Crystal record: Fe2Pd3Pt2Ni (Pmm2)

This crystal was built from Fe2Co3Pt2Ni (Pmm2; itself made from CoFe by substitution) by replacing Co by Pd.

Method
r2SCAN: meta-GGA DFT (VASP), gave the structure
PBEsol: plane-wave DFT (VASP), relaxed for itself
MACE-MPA-0: machine-learned potential, relaxed for itself
r2SCAN-L: meta-GGA DFT (VASP), at the r2SCAN geometry

Computing times, on virtual CPUs of a shared Intel Xeon server
Method | k-points | One run
r2SCAN (VASP) | 12×6×6 | not given
r2SCAN (GPAW) | 12×6×6 | 23 min on 8 CPUs
PBEsol (VASP) | 12×6×6 | not given
r2SCAN-L (VASP) | 12×6×6 | not given
MACE-MPA-0 | n/a | under 1 s on 1 CPU
PBEsol+DMFT (w2dynamics) | 14×6×4 | not given
One run is the wall time to compute the 8-atom cell from scratch, at fixed geometry with those k-points, plus any analysis of its bands, orbitals and charges, which differs between methods. DMFT's k-points and times are for primitive cells, which can have fewer atoms, and one run covers its bands and all the iterations of its loop.

The cell's proportions changed by 28% as it relaxed. r2SCAN tends to overstate a metal's moments. r2SCAN-L is an orbital-free form of r2SCAN, which takes the density's Laplacian in place of the kinetic energy density. The density of states is a broadened average over interpolated bands, and can be 20% or more from the value at the Fermi level itself. The spins were started parallel, and another order may lie lower.

Structure
The crystal is orthorhombic, Pmm2 (No. 25), with a = 2.707 Å, b = 5.397 Å, c = 7.629 Å. Its sites are Fe 2g (0, 0.236, 0.493); Pd 1d (1/2, 1/2, 0.270), 1d (1/2, 1/2, 0.730), 1c (1/2, 0, 0.736); Ni 1c (1/2, 0, 0.263); Pt 2g (0, 0.247, 0.008).

Stability
At 0 K, MACE-MPA-0 finds no imaginary vibration in a supercell of 64 atoms.

Properties
Property | r2SCAN | PBEsol | MACE-MPA-0 | r2SCAN-L
Formation energy (eV/atom) | −0.117 | −0.054 | −0.087 | n/a
Spin moment per atom (μB) | 1.03 | 0.96 | n/a | 0.99
Volume per atom (Å³) | 13.93 | 13.51 | 14.23 | n/a
Bulk modulus (GPa) | n/a | n/a | 201 | n/a
Density of states at E_F (states/eV per atom) | 0.74 | 0.98 | n/a | 0.83

It has no band gap in r2SCAN, and the states at the Fermi level are mainly Fe d, Pt d and Pd d. With 17×8×8 k-points in place of 12×6×6, r2SCAN gives a density of states at E_F of 0.81 states/eV per atom. Dynamical mean-field theory (PBEsol+DMFT in w2dynamics; U = 6.6 eV and J = 0.82 eV on Fe d; U = 8.5 eV and J = 0.93 eV on Ni d; U = 5.1 eV and J = 0.7 eV on Pd d) describes the paramagnet at 600 K. Such results depend on U and J. The paramagnet is a bad metal, in which d electrons of Fe scatter too strongly to form quasiparticles, so it has no mass enhancement. It has unscreened d moments of up to 2.7 μB.